CeYLi4In2 (P4/mmm)

This crystal was built from CeAg2In (Fm-3m) by replacing 50% of the Ce by Y in an ordered pattern, then replacing Ag by Li.

How was it computed?
The geometry is from PBEsol (VASP, 520 eV cutoff) under symmetry constraints. Values from the machine-learned potential MACE-MPA-0 follow a separate relaxation.

Computing times, on virtual CPUs of a shared Intel Xeon server
Method | k-points | One run
PBEsol (VASP) | 8×8×6 | 7.5 min on 16 CPUs
MACE-MPA-0 | n/a | under 1 s on 1 CPU
One run is the wall time to compute the 8-atom cell from scratch, at fixed geometry with those k-points, plus any analysis of its bands, orbitals and charges, which differs between methods.

In a related crystal, the spin moment per atom still moved on a denser k-mesh. The density of states is a broadened average over interpolated bands, and can be 20% or more from the value at the Fermi level itself. The spins were started parallel, and another order may lie lower.

Where are the atoms?
data_CeYLi4In2
_symmetry_space_group_name_H-M 'P4/mmm'
_symmetry_Int_Tables_number 123
_cell_length_a 4.839
_cell_length_b 4.839
_cell_length_c 6.823
_cell_angle_alpha 90
_cell_angle_beta 90
_cell_angle_gamma 90
loop_
_atom_site_label
_atom_site_fract_x
_atom_site_fract_y
_atom_site_fract_z
Li1 0 0.5 0.2514
In1 0 0 0.5
In2 0.5 0.5 0
Ce1 0 0 0
Y1 0.5 0.5 0.5

What does the calculation predict?
Property | Method and value
Formation energy (eV/atom) | PBEsol gives −0.244, MACE-MPA-0 gives −0.255
Spin moment per atom (μB) | PBEsol gives 0.11
Volume per atom (Å³) | PBEsol gives 19.97, MACE-MPA-0 gives 20.71
Bulk modulus (GPa) | MACE-MPA-0 gives 47
Density of states at E_F (states/eV per atom) | PBEsol gives 1.32

It has no band gap in PBEsol, and the states at the Fermi level are mainly Ce f. In GPAW, PBEsol gives a density of states at E_F of 1.90 states/eV per atom.

What is known of its stability?
At 0 K, MACE-MPA-0 finds no imaginary vibration in a supercell of 64 atoms.